Relaxed structures: V3Mn2Co

In V3Mn2Co, a fraction x of the Co atoms was replaced by Pd. Every composition used one cell of 12 atoms with 2 of these sites, and the atoms and the lattice relaxed.

V3Mn2Pd (P4/mmm), relaxed in PBEsol:
{"group": "P4/mmm", "cell": {"a": 2.782, "c": 9.524}, "sites": [["Mn", "2h", 0.5, 0.5, 0.15], ["Pd", "1d", 0.5, 0.5, 0.5], ["V", "1a", 0, 0, 0], ["V", "2g", 0, 0, 0.3011]]}

V3Mn2Pd (P4/mmm), relaxed in r2SCAN:
{"group": "P4/mmm", "cell": {"a": 2.803, "c": 9.55}, "sites": [["Mn", "2h", 0.5, 0.5, 0.1508], ["Pd", "1d", 0.5, 0.5, 0.5], ["V", "1a", 0, 0, 0], ["V", "2g", 0, 0, 0.3009]]}

V3Mn2Pd (P4/mmm), relaxed in HSE06:
{"group": "P4/mmm", "cell": {"a": 2.8, "c": 9.457}, "sites": [["Mn", "2h", 0.5, 0.5, 0.1524], ["Pd", "1d", 0.5, 0.5, 0.5], ["V", "1a", 0, 0, 0], ["V", "2g", 0, 0, 0.2998]]}

V3Mn2Pd (P4/mmm), relaxed in HISS:
{"group": "P4/mmm", "cell": {"a": 2.799, "c": 9.383}, "sites": [["Mn", "2h", 0.5, 0.5, 0.1536], ["Pd", "1d", 0.5, 0.5, 0.5], ["V", "1a", 0, 0, 0], ["V", "2g", 0, 0, 0.3002]]}
